Relaxed structures: SiC

Hydrostatic pressure was applied to SiC. The atoms and the lattice relaxed at each pressure.

SiC (P3m1), at 1.5 GPa, relaxed in PBE (Quantum ESPRESSO):
{"group": "P3m1", "cell": {"a": 3.086, "c": 12.625}, "sites": [["C", "1a", 0, 0, 0.0495], ["C", "1a", 0, 0, 0.4503], ["C", "1b", "1/3", "2/3", 0.2499], ["C", "1b", "1/3", "2/3", 0.8499], ["C", "1c", "2/3", "1/3", 0.6501], ["Si", "1a", 0, 0, 0.1999], ["Si", "1a", 0, 0, 0.6003], ["Si", "1b", "1/3", "2/3", 0.4002], ["Si", "1b", "1/3", "2/3", 0.9998], ["Si", "1c", "2/3", "1/3", 0.8001]]}

SiC (P3m1), at 3 GPa, relaxed in PBE (Quantum ESPRESSO):
{"group": "P3m1", "cell": {"a": 3.079, "c": 12.596}, "sites": [["C", "1a", 0, 0, 0.0495], ["C", "1a", 0, 0, 0.4503], ["C", "1b", "1/3", "2/3", 0.2499], ["C", "1b", "1/3", "2/3", 0.8499], ["C", "1c", "2/3", "1/3", 0.6501], ["Si", "1a", 0, 0, 0.1999], ["Si", "1a", 0, 0, 0.6003], ["Si", "1b", "1/3", "2/3", 0.4002], ["Si", "1b", "1/3", "2/3", 0.9998], ["Si", "1c", "2/3", "1/3", 0.8001]]}

SiC (P3m1), at 4.5 GPa, relaxed in PBE (Quantum ESPRESSO):
{"group": "P3m1", "cell": {"a": 3.073, "c": 12.568}, "sites": [["C", "1a", 0, 0, 0.0495], ["C", "1a", 0, 0, 0.4503], ["C", "1b", "1/3", "2/3", 0.2499], ["C", "1b", "1/3", "2/3", 0.8499], ["C", "1c", "2/3", "1/3", 0.6501], ["Si", "1a", 0, 0, 0.1999], ["Si", "1a", 0, 0, 0.6003], ["Si", "1b", "1/3", "2/3", 0.4002], ["Si", "1b", "1/3", "2/3", 0.9998], ["Si", "1c", "2/3", "1/3", 0.8001]]}
